Computed properties of Na3GaP2O8 (C2/m)

This crystal was modelled from Na3InP2O8 (C2/m) by replacing In by Ga.

How was it computed?
r2SCAN: meta-GGA DFT (our DFT code), gave the structure
HSE06: hybrid DFT (our DFT code), at the r2SCAN geometry
PBEsol: plane-wave DFT (our DFT code), relaxed for itself

Computing times, on virtual CPUs of a shared AMD EPYC server
Method | k-points | One run
r2SCAN (our DFT code) | 6×6×4 | 68 s on 1 CPU
PBEsol (our DFT code) | 6×6×4 | 36 s on 1 CPU
r2SCAN+D3(BJ)-ATM (our DFT code) | 6×6×4 | 42 s on 1 CPU
mTASK (VASP) | 6×6×4 | not given
M08-SO (VASP) | 3×3×2 | not given
HSE06 (our DFT code) | 3×3×2 | 50 s on 1 CPU
RPA@r2SCAN (VASP) | n/a | not given
HSE06+BSE (VASP) | 6×6×4 | not given
One run is the wall time to compute the 14-atom cell from scratch, at fixed geometry with those k-points, plus any analysis of its bands, orbitals and charges, which differs between methods. The time of a method with +BSE in its name includes its semilocal bands and screening, but not the run whose gap it borrows. The RPA's time for a cell covers about twenty starts of its program, on the primitive cell and several k-meshes, which count as one run.

The formation energy's elemental references include orthorhombic P.

What does the calculation predict?
Property | Method and value
Band gap (eV) | r2SCAN gives 4.89, HSE06 gives 6.05, PBEsol gives 4.01
Formation energy (eV/atom) | r2SCAN gives −2.386, PBEsol gives −2.239
Volume per atom (Å³) | r2SCAN gives 11.04, PBEsol gives 11.15
Mean static permittivity | r2SCAN gives 11.2, PBEsol gives 11.7
Bulk modulus (GPa) | PBEsol gives 86
Harmonic-mean electron mass (m_e) | r2SCAN gives 0.492, PBEsol gives 0.489

In r2SCAN the gap is indirect; the valence edge is mainly O p. M08-SO typically makes a semiconductor's gap 1.7 eV too wide. The hybrid M08-SO in the program VASP disagrees on the band gap, giving 9.16 eV. mTASK in the program VASP disagrees on the harmonic-mean electron mass, giving 0.691 m_e. Excitons were added by the Bethe-Salpeter equation (HSE06+BSE, in VASP), on PBEsol bands moved rigidly to the gap of HSE06. In tests, such excitons' binding energies lay up to 35% above those of published calculations. The ions are held still. In a polar crystal their screening weakens the real binding, at times severalfold if it is well under 1 eV. The equation's k-mesh and limited bands can put its refractive index 5% off, or 10% near the absorption edge. HSE06's gap is often 1 to 3 eV too narrow in a wide-gap crystal, and about 1 eV in a thin film, which puts the excitons too low by as much, and an index up to 15% too high. In HSE06+BSE, the lowest direct exciton's binding energy is 0.94 eV and the mean refractive index at 589 nm is 1.70. The binding energy counts from the smallest direct gap, and that exciton is dark or weak.

What is known of its stability?
At 0 K, r2SCAN finds no imaginary vibration at the zone centre. The RPA's numerical error is about 5 meV per atom in a crystal with a clear gap and 15 in one without, or at times three times that, so it doesn't resolve smaller differences. In RPA@r2SCAN (VASP), at the r2SCAN geometry, this crystal's formation energy from the elements is −2.407 eV/atom.

Where are the atoms?
Monoclinic, C2/m (No. 12), with a = 8.367 Å, b = 5.284 Å, c = 6.990 Å, β = 90.6°
O 4i (0.228, 0, 0.451), 4i (0.261, 0, 0.094), 8j (0.457, 0.239, 0.298)
Na 2a (0, 0, 0), 4i (0.694, 0, 0.224)
P 4i (0.347, 0, 0.285)
Ga 2c (0, 0, 1/2)

Ga has 6 O at 1.95 to 2.01 Å; P has 4 O at 1.51 to 1.56 Å.